Computed properties of CsSiN (P4/nmm)

CsSiN was derived from KCN (Pmmn) by replacing K by Cs, then replacing C by Si.

Method
Our DFT code relaxed the cell in HSE06, with our DFT code's soft PAW datasets, plane waves to 420 eV, Gaussian smearing of 0.02 eV. A copy was also relaxed with r2SCAN (our DFT code), r2SCAN+SOC (our DFT code) and r2SCAN-L (VASP).

Computing times, on virtual CPUs of a shared AMD EPYC server
Method | k-points | One run
HSE06 (our DFT code) | 6×4×5 | 60 s on 2 CPUs
r2SCAN (our DFT code) | 6×4×5 | 35 s on 1 CPU
r2SCAN+SOC (our DFT code) | 6×4×5 | 84 s on 1 CPU
r2SCAN-L (VASP) | 6×4×5 | not given
One run is the wall time to compute the 6-atom cell from scratch, at fixed geometry with those k-points, plus any analysis of its bands, orbitals and charges, which differs between methods.

An atom moved by 1.4 Å as the cell relaxed, so its bonds may not be those that it was built with. The cell's proportions changed by 44% as it relaxed. A machine-learned potential finds that this structure, once disturbed, distorts and gains at least 21 meV per atom. r2SCAN-L is an orbital-free form of r2SCAN, which takes the density's Laplacian in place of the kinetic energy density. r2SCAN-L typically makes a semiconductor's gap 0.8 eV too narrow.

Structure
The crystal is tetragonal (P4/nmm). Its primitive cell in POSCAR format:
CsSiN
1.0
5.806 0 0
0 5.806 0
0 0 6.2342
Si N Cs
2 2 2
Direct
0.5 0 0.465
0 0.5 0.535
0.5 0 0.2118
0 0.5 0.7882
0.5 0.5 0
0 0 0

Cs has 4 N at 3.19 Å.

Properties
Property | Method and value
Band gap (eV) | HSE06 gives 3.57, r2SCAN gives 2.78, r2SCAN+SOC gives 2.78, r2SCAN-L gives 2.61
Formation energy (eV/atom) | HSE06 gives 0.160, r2SCAN gives 0.018, r2SCAN+SOC gives 0.018
Volume per atom (Å³) | HSE06 gives 35.03, r2SCAN gives 33.28, r2SCAN+SOC gives 33.26, r2SCAN-L gives 32.51
Harmonic-mean hole mass (m_e) | r2SCAN-L gives 2.28

In HSE06 the gap is indirect. Local-orbital LDA in the program CP2K disagrees on the volume per atom, giving 28.53 Å³.

Stability
At 0 K, PBEsol in our DFT code finds a vibration that is very soft or unstable. In HSE06 it is unstable against its elements.